Relaxed structures: LiSrSb

Films of LiSrSb with (010) faces were cut to different thicknesses. Each has the bulk's composition, and bare surfaces. The in-plane lattice was held at the bulk's, and all atoms relaxed.

LiSrSb (Pnma), relaxed in LDA (VASP):
{"group": "Pnma", "cell": {"a": 7.86, "b": 4.74, "c": 8.252}, "sites": [["Li", "4c", 0.1593, 0.25, 0.0767], ["Sb", "4c", 0.2214, 0.75, 0.9069], ["Sr", "4c", 0.0021, 0.25, 0.7082]]}

The (010) surface of LiSrSb (Pnma), 4.7 Å film, relaxed in LDA (VASP):
12
Lattice="8.2522 0 0 0 7.86 0 0 0 15.37" pbc="T T F"
Li 5.212 2.806 6.216
Li 7.166 6.736 6.216
Sr 2.354 0.003 6.707
Sb 7.751 1.704 6.66
Sr 1.772 3.933 6.707
Sb 4.628 5.634 6.66
Sb 3.625 2.226 8.71
Sr 6.481 3.927 8.663
Sb 0.502 6.156 8.71
Sr 5.898 7.857 8.663
Li 1.086 1.124 9.154
Li 3.04 5.054 9.154

The (010) surface of LiSrSb (Pnma), 7.1 Å film, relaxed in LDA (VASP):
18
Lattice="8.2522 0 0 0 7.86 0 0 0 17.7401" pbc="T T F"
Li 6.032 3.41 5.52
Li 6.346 7.34 5.52
Sb 7.725 1.572 6.416
Sb 4.653 5.502 6.416
Sr 1.907 3.666 6.677
Sr 2.219 7.596 6.677
Li 0.654 1.308 8.87
Sb 3.429 1.83 8.87
Sr 6.306 3.618 8.87
Li 3.472 5.238 8.87
Sb 0.697 5.76 8.87
Sr 6.073 7.548 8.87
Sr 1.907 3.666 11.063
Sr 2.219 7.596 11.063
Sb 7.725 1.572 11.324
Sb 4.653 5.502 11.324
Li 6.032 3.41 12.22
Li 6.346 7.34 12.22

The (010) surface of LiSrSb (Pnma), 9.5 Å film, relaxed in LDA (VASP):
24
Lattice="8.2522 0 0 0 7.86 0 0 0 20.1101" pbc="T T F"
Li 5.958 3.563 5.484
Li 6.42 7.493 5.484
Sb 7.744 1.785 6.396
Sb 4.634 5.715 6.396
Sr 2.264 0.007 6.71
Sr 1.862 3.937 6.71
Sr 6.428 3.925 8.74
Sr 5.95 7.855 8.74
Li 0.653 1.381 8.946
Sb 3.371 2.143 8.898
Li 3.473 5.311 8.946
Sb 0.755 6.073 8.898
Sb 7.497 1.787 11.212
Li 4.779 2.549 11.164
Sb 4.881 5.717 11.212
Li 7.599 6.479 11.164
Sr 2.302 0.005 11.37
Sr 1.824 3.935 11.37
Sr 6.39 3.923 13.4
Sr 5.988 7.853 13.4
Sb 3.618 2.145 13.714
Sb 0.508 6.075 13.714
Li 1.832 0.367 14.626
Li 2.294 4.297 14.626
